Relaxed structures: ScBi3S6

One point defect at a time was put into ScBi3S6: Sc vacancy; Bi-on-Sc antisite; Bi vacancy (site 1 of 3). The perfect cell has 40 atoms. Its lattice was held, and the atoms relaxed.

ScBi3S6 (P21/m), relaxed in r2SCAN:
{"group": "P2_1/m", "cell": {"a": 11.436, "b": 3.88, "c": 11.473, "beta": 103.48}, "sites": [["Bi", "2e", 0.0861, 0.75, 0.1654], ["Bi", "2e", 0.2005, 0.25, 0.4884], ["Bi", "2e", 0.3477, 0.75, 0.9122], ["S", "2e", 0.0426, 0.75, 0.3831], ["S", "2e", 0.073, 0.75, 0.8943], ["S", "2e", 0.2875, 0.25, 0.2972], ["S", "2e", 0.3162, 0.25, 0.7531], ["S", "2e", 0.4052, 0.75, 0.5436], ["S", "2e", 0.4365, 0.25, 0.1244], ["Sc", "2e", 0.4673, 0.75, 0.3229]]}

A neutral Sc vacancy in ScBi3S6 (P21/m), 40-atom cell, relaxed in r2SCAN:
39
Lattice="0 -7.7592 0 11.4348 0 0.1392 -2.8096 3.8796 11.124" pbc="T T T"
S 4.486 -6.89 0.94
S 4.486 -2.809 0.94
Bi 7.145 -6.781 1.106
Bi 7.145 -2.918 1.106
S 10.295 -6.778 1.218
S 10.295 -2.922 1.218
Bi 0.487 -4.85 1.731
Bi 0.653 -0.97 1.902
S 6.843 -4.85 2.771
S 6.772 -0.97 2.908
S 2.4 -2.781 3.306
S 2.4 0.841 3.306
Sc 4.253 -0.97 4.069
S -0.637 -4.85 4.171
S -0.72 -0.97 4.228
Bi 0.8 -2.891 5.331
Bi 0.8 0.951 5.331
S 5.534 -2.84 5.416
S 5.534 0.9 5.416
Bi 7.638 -4.85 5.766
Bi 7.523 -0.97 5.871
S 3.093 -0.97 6.323
S 3.13 -4.85 6.418
S 9.269 -2.965 6.92
S 9.269 1.025 6.92
Sc 4.262 -2.942 7.762
Sc 4.262 1.002 7.762
S 6.313 -4.85 8.02
S 6.401 -0.97 8.231
S 1.593 -2.909 8.283
S 1.593 0.97 8.283
Bi 8.304 -2.942 9.372
Bi 8.304 1.003 9.372
S 4.098 2.91 9.77
S -1.521 -0.97 9.941
S 4.02 -0.97 9.891
Bi 1.442 -0.97 10.141
S -1.376 2.91 10.089
Bi 1.504 2.91 10.082

A neutral Sc vacancy in ScBi3S6 (P21/m), 40-atom cell, relaxed in PBEsol:
39
Lattice="0 -7.6799 0 11.1804 0 0.059 -2.8232 3.8399 10.9754" pbc="T T T"
Bi 7.09 -6.718 1.003
Bi 7.09 -2.882 1.003
S 4.399 -6.918 1.095
S 9.999 -6.689 1.09
S 9.999 -2.911 1.09
S 4.399 -2.682 1.095
Bi 0.518 -4.8 1.78
Bi 0.566 -0.96 1.91
S 6.668 -4.8 2.682
S 6.812 -0.96 2.853
S 2.283 -2.778 3.209
S 2.283 0.858 3.209
Sc 4.236 -0.96 3.628
S -0.711 -4.8 4.139
S -0.795 -0.96 4.222
S 5.348 -2.792 5.196
S 5.348 0.872 5.196
Bi 0.75 -2.865 5.347
Bi 0.75 0.945 5.347
Bi 7.399 -4.8 5.511
Bi 7.376 -0.96 5.691
S 3.022 -0.96 6.049
S 2.95 -4.8 6.22
S 9.043 -2.954 6.755
S 9.043 1.034 6.755
Sc 4.098 -2.902 7.575
Sc 4.098 0.982 7.575
S 6.058 -4.8 7.783
S 6.105 -0.96 8.006
S 1.518 -2.786 8.206
S 1.518 0.866 8.206
Bi 7.989 -2.915 9.188
Bi 7.989 0.995 9.188
S 4.006 2.88 9.59
S -1.562 -0.96 9.844
S 3.921 -0.96 9.774
S -1.463 2.88 9.995
Bi 1.396 2.88 9.994
Bi 1.317 -0.96 10.141

A neutral Bi-on-Sc antisite in ScBi3S6 (P21/m), 40-atom cell, relaxed in r2SCAN:
40
Lattice="0 -7.7592 0 11.4348 0 0.1392 -2.8096 3.8796 11.124" pbc="T T T"
Bi 7.215 -6.809 1.042
Bi 7.215 -2.89 1.042
S 4.644 -6.893 1.326
S 10.273 -6.767 1.285
S 10.273 -2.932 1.285
S 4.644 -2.806 1.326
Bi 0.503 -4.85 1.842
Bi 0.488 -0.97 1.868
S 7.289 -4.85 2.782
S 7.14 -0.97 2.848
S 2.358 -2.789 3.292
S 2.358 0.849 3.292
Sc 4.418 -0.97 3.641
Bi 4.472 -4.85 3.754
S -0.595 -4.85 4.269
S -0.68 -0.97 4.283
S 5.56 -2.83 5.225
S 5.56 0.89 5.225
Bi 0.888 -2.879 5.452
Bi 0.888 0.939 5.452
Bi 7.783 -0.97 5.825
Bi 7.8 -4.85 5.85
S 3.098 -0.97 6.092
S 3.048 -4.85 6.168
S 9.258 -2.919 7.038
S 9.258 0.979 7.038
Sc 4.17 -2.89 7.655
Sc 4.17 0.95 7.655
S 6.211 -4.85 7.914
S 6.206 -0.97 7.934
S 1.5 -2.884 8.392
S 1.5 0.944 8.392
Bi 8.089 -2.913 9.458
Bi 8.089 0.973 9.458
S 3.983 2.91 9.728
S 3.982 -0.97 9.797
S -1.68 -0.97 9.97
S -1.68 2.91 9.996
Bi 1.397 -0.97 10.176
Bi 1.412 2.91 10.191

A neutral Bi-on-Sc antisite in ScBi3S6 (P21/m), 40-atom cell, relaxed in PBEsol:
40
Lattice="0 -7.6799 0 11.1804 0 0.059 -2.8232 3.8399 10.9754" pbc="T T T"
Bi 7.054 -6.741 0.942
Bi 7.054 -2.859 0.942
S 9.98 -6.689 1.133
S 9.98 -2.911 1.133
S 4.453 -6.821 1.297
S 4.453 -2.779 1.297
Bi 0.508 -4.8 1.813
Bi 0.464 -0.96 1.814
S 7.105 -4.8 2.713
S 6.924 -0.96 2.776
S 2.243 -2.762 3.224
S 2.243 0.842 3.224
Sc 4.281 -0.96 3.531
Bi 4.351 -4.8 3.619
S -0.701 -4.8 4.196
S -0.779 -0.96 4.207
S 5.41 -2.794 5.136
S 5.41 0.874 5.136
Bi 0.767 -2.854 5.416
Bi 0.767 0.934 5.416
Bi 7.639 -4.8 5.649
Bi 7.649 -0.96 5.623
S 2.99 -0.96 5.959
S 2.928 -4.8 6.06
S 9.096 -2.892 6.877
S 9.096 0.972 6.877
Sc 4.054 -2.864 7.522
Sc 4.054 0.944 7.522
S 6.043 -4.8 7.752
S 6.046 -0.96 7.767
S 1.447 -2.848 8.248
S 1.447 0.928 8.248
Bi 7.824 -2.88 9.25
Bi 7.824 0.96 9.25
S 3.897 -0.96 9.64
S 3.897 2.88 9.581
S -1.66 -0.96 9.886
S -1.663 2.88 9.905
Bi 1.288 2.88 10.045
Bi 1.281 -0.96 10.061

A neutral Bi vacancy (site 1 of 3) in ScBi3S6 (P21/m), 40-atom cell, relaxed in r2SCAN:
39
Lattice="0 -7.7592 0 11.4348 0 0.1392 -2.8096 3.8796 11.124" pbc="T T T"
Bi 7.467 -6.865 1.012
Bi 7.094 -2.994 1.011
S 9.913 -2.917 1.066
S 10.038 -6.678 1.226
S 4.355 -3.248 1.323
Bi 0.018 -1.034 1.67
S 3.993 0.744 2.239
S 2.177 -6.146 2.819
S 7.041 -4.964 2.776
S 6.95 -1.01 2.755
S 2.718 -2.631 3.31
Sc 4.405 -4.801 3.682
Sc 4.575 -1.009 4.118
S -0.427 -4.781 4.165
S -0.633 -0.959 4.287
S 5.687 -2.978 5.213
Bi 0.924 1.086 5.241
Bi 0.977 -2.926 5.311
S 5.672 1.026 5.289
Bi 7.89 -4.833 5.855
Bi 7.925 -0.922 5.868
S 3.152 -4.88 6.068
S 3.184 -0.916 6.26
S 9.378 0.999 7.023
S 9.358 -2.886 7.052
Sc 4.291 -2.928 7.59
Sc 4.354 0.98 7.618
S 6.297 -4.806 7.948
S 6.321 -0.957 7.957
S 1.519 -3.022 8.263
S 1.404 0.915 8.404
Bi 8.191 -2.832 9.467
Bi 8.164 0.943 9.51
S 3.991 -1.068 9.749
S 4.004 2.792 9.737
Bi 1.345 -1.038 10.108
S -1.643 2.933 10.07
Bi 1.401 2.852 10.093
S -1.646 -0.942 10.164

A neutral Bi vacancy (site 1 of 3) in ScBi3S6 (P21/m), 40-atom cell, relaxed in PBEsol:
39
Lattice="0 -7.6799 0 11.1804 0 0.059 -2.8232 3.8399 10.9754" pbc="T T T"
Bi 7.241 -6.74 0.869
S 9.814 -6.544 1.03
Bi 6.998 -2.898 0.951
S 9.736 -2.92 0.986
S 4.128 -3.071 1.482
Bi 0.073 -0.965 1.661
S 3.852 -6.914 2.081
S 6.824 -4.876 2.687
S 6.816 -0.933 2.704
S 2.028 -6.11 2.792
S 2.52 -2.618 3.222
Sc 4.231 -4.768 3.605
Sc 4.41 -1.041 3.897
S -0.504 -4.811 4.033
S -0.743 -0.975 4.2
S 5.515 -2.96 5.106
S 5.456 0.993 5.159
Bi 0.798 -2.965 5.328
Bi 0.769 0.996 5.277
Bi 7.737 -4.835 5.599
Bi 7.707 -0.952 5.627
S 2.998 -4.812 5.98
S 3.042 -0.936 6.103
S 9.187 -2.893 6.818
S 9.206 0.942 6.839
Sc 4.166 -2.899 7.473
Sc 4.19 0.959 7.507
S 6.151 -4.8 7.749
S 6.14 -0.979 7.785
S 1.454 -2.927 8.202
S 1.434 0.935 8.284
Bi 7.956 -2.846 9.224
Bi 7.926 0.908 9.285
S 3.957 2.838 9.549
S 3.925 -0.988 9.601
S -1.597 2.865 9.949
Bi 1.239 -0.988 10.038
Bi 1.331 2.859 10.024
S -1.622 -0.966 10.073
